Triclinic FePdNi2Pt from first principles

This crystal was modelled from FePdNi3 (P-1) by replacing 33.3% of the Ni by Pt in an ordered pattern.

Method
The geometry is from r2SCAN (VASP, 450 eV cutoff). Values from PBEsol (VASP) and the machine-learned potential PET-OMat-S follow a separate relaxation.

Computing times, on virtual CPUs of a shared Intel Xeon server
Method | k-points | One run
r2SCAN (VASP) | 8×7×6 | 16 min on 16 CPUs
PBEsol (VASP) | 8×7×6 | 3.6 min on 16 CPUs
PET-OMat-S | n/a | under 1 s on 1 CPU
One run is the wall time to compute the 10-atom cell from scratch, at fixed geometry with those k-points, plus any analysis of its bands, orbitals and charges, which differs between methods.

r2SCAN tends to overstate a metal's moments. The spins were started parallel, and another order may lie lower.

Structure
data_FePdNi2Pt
_symmetry_space_group_name_H-M 'P1'
_symmetry_Int_Tables_number 1
_cell_length_a 4.561
_cell_length_b 5.274
_cell_length_c 5.859
_cell_angle_alpha 77.15
_cell_angle_beta 74.99
_cell_angle_gamma 73.05
loop_
_atom_site_label
_atom_site_fract_x
_atom_site_fract_y
_atom_site_fract_z
Fe1 0.2027 0.2921 0.5934
Fe2 0.7882 0.7044 0.4078
Ni1 0.1965 0.8021 0.5947
Ni2 0.8113 0.2057 0.4044
Pt1 0.4038 0.5885 0.2158
Ni3 0.6042 0.407 0.7834
Ni4 0.4009 0.0925 0.2179
Pt2 0.5928 0.9122 0.7835
Pd1 0.9851 0.0031 0.0088
Pd2 0.0144 0.4926 0.9903

Stability
At 0 K, PET-OMat-S finds no imaginary vibration in a supercell of 80 atoms. Its r2SCAN energy of mixing from FePdNi3 and FePdPt3 in the P-1 structure is −31 meV/atom.

Properties
Property | Method and value
Formation energy (eV/atom) | r2SCAN gives −0.135, PBEsol gives −0.081, PET-OMat-S gives −0.098
Spin moment per atom (μB) | r2SCAN gives 1.07, PBEsol gives 0.97
Volume per atom (Å³) | r2SCAN gives 12.86, PBEsol gives 12.50, PET-OMat-S gives 13.04
Bulk modulus (GPa) | PET-OMat-S gives 160

It has no band gap in r2SCAN.